Relaxed structures: BaCaZnBi2

In BaCaZnBi2, every Ca atom was replaced by Mg, Sr or Cd. Each began in the structure of BaCaZnBi2, and the atoms and the lattice relaxed within its symmetry.

BaCaZnBi2 (Cmc21), relaxed in r2SCAN (VASP):
{"group": "Cmc2_1", "cell": {"a": 4.769, "b": 18.606, "c": 7.521}, "sites": [["Ba", "4a", 0, 0.202, 0.5077], ["Bi", "4a", 0, 0.1582, 0.0333], ["Bi", "4a", 0, 0.4389, 0.0176], ["Ca", "4a", 0, 0.0145, 0.7933], ["Zn", "4a", 0, 0.412, 0.6379]]}

BaCaZnBi2 (Cmc21), relaxed in PBEsol (GPAW):
{"group": "Cmc2_1", "cell": {"a": 4.752, "b": 18.331, "c": 7.382}, "sites": [["Ba", "4a", 0, 0.2027, 0.9907], ["Bi", "4a", 0, 0.1577, 0.4685], ["Bi", "4a", 0, 0.4376, 0.4789], ["Ca", "4a", 0, 0.0123, 0.7078], ["Zn", "4a", 0, 0.4122, 0.8642]]}

BaMgZnBi2 (Cmc21), relaxed in PBEsol (GPAW):
{"group": "Cmc2_1", "cell": {"a": 4.551, "b": 18.609, "c": 7.111}, "sites": [["Ba", "4a", 0, 0.1911, 0.5], ["Bi", "4a", 0, 0.1645, 0.0051], ["Bi", "4a", 0, 0.4487, 0.025], ["Mg", "4a", 0, 0.0234, 0.8179], ["Zn", "4a", 0, 0.4025, 0.6418]]}

BaSrZnBi2 (Cmc21), relaxed in PBEsol (GPAW):
{"group": "Cmc2_1", "cell": {"a": 4.823, "b": 18.308, "c": 7.807}, "sites": [["Ba", "4a", 0, 0.2068, 0.0061], ["Bi", "4a", 0, 0.1597, 0.447], ["Bi", "4a", 0, 0.4351, 0.4888], ["Sr", "4a", 0, 0.019, 0.7075], ["Zn", "4a", 0, 0.4139, 0.8607]]}

BaCdZnBi2 (Cmc21), unstable to distortion according to a learned potential, relaxed in PBEsol (GPAW):
{"group": "Cmc2_1", "cell": {"a": 4.542, "b": 18.929, "c": 7.138}, "sites": [["Ba", "4a", 0, 0.1848, 0.9979], ["Bi", "4a", 0, 0.175, 0.4921], ["Bi", "4a", 0, 0.4583, 0.4865], ["Cd", "4a", 0, 0.036, 0.6764], ["Zn", "4a", 0, 0.3935, 0.8572]]}

BaSrZnBi2 (Cmc21), held on the lattice of BaCaZnBi2, relaxed in r2SCAN (VASP):
{"group": "Cmc2_1", "cell": {"a": 4.772, "b": 18.599, "c": 7.521}, "sites": [["Ba", "4a", 0, 0.2046, 0.9898], ["Bi", "4a", 0, 0.1613, 0.458], ["Bi", "4a", 0, 0.4348, 0.4881], ["Sr", "4a", 0, 0.0174, 0.7073], ["Zn", "4a", 0, 0.4119, 0.8669]]}

BaSrZnBi2 (Cmc21), held on the lattice of BaCaZnBi2, relaxed in PBEsol (GPAW):
{"group": "Cmc2_1", "cell": {"a": 4.764, "b": 18.306, "c": 7.37}, "sites": [["Ba", "4a", 0, 0.2056, 0.5145], ["Bi", "4a", 0, 0.161, 0.0413], ["Bi", "4a", 0, 0.4334, 0.014], ["Sr", "4a", 0, 0.0153, 0.7919], ["Zn", "4a", 0, 0.4127, 0.6282]]}
